Relaxed structures: SmCoGe

Films of SmCoGe with (100) faces were cut to different thicknesses. Each has the bulk's composition, and bare surfaces. The in-plane lattice was held at the bulk's, and all atoms relaxed.

The (100) surface of SmCoGe (Pnma), 3.6 Å film, spin-polarized, relaxed in PBEsol (doubtful):
6
Lattice="4.3161 0 0 0 6.5561 0 0 0 15.7397" pbc="T T F"
Sm 1.079 1.989 6.726
Ge 1.079 5.253 6.915
Co 3.237 6.194 7.196
Co 1.079 0.362 8.544
Ge 3.237 1.303 8.825
Sm 3.237 4.567 9.014

The (100) surface of SmCoGe (Pnma), 10.9 Å film, spin-polarized, relaxed in PBEsol:
18
Lattice="4.3161 0 0 0 6.5561 0 0 0 23.001" pbc="T T F"
Ge 1.079 5.886 6.478
Co 3.237 0.128 7.132
Sm 1.079 2.049 7.557
Sm 3.237 4.386 7.951
Co 1.079 6.126 8.918
Ge 3.237 0.763 9.312
Ge 1.079 3.983 10.069
Co 3.237 2.844 10.523
Sm 1.079 1.166 11.371
Sm 3.237 5.39 11.63
Co 1.079 3.712 12.478
Ge 3.237 2.574 12.932
Ge 1.079 5.793 13.689
Co 3.237 0.43 14.082
Sm 1.079 2.17 15.05
Sm 3.237 4.507 15.444
Co 1.079 6.429 15.869
Ge 3.237 0.67 16.523
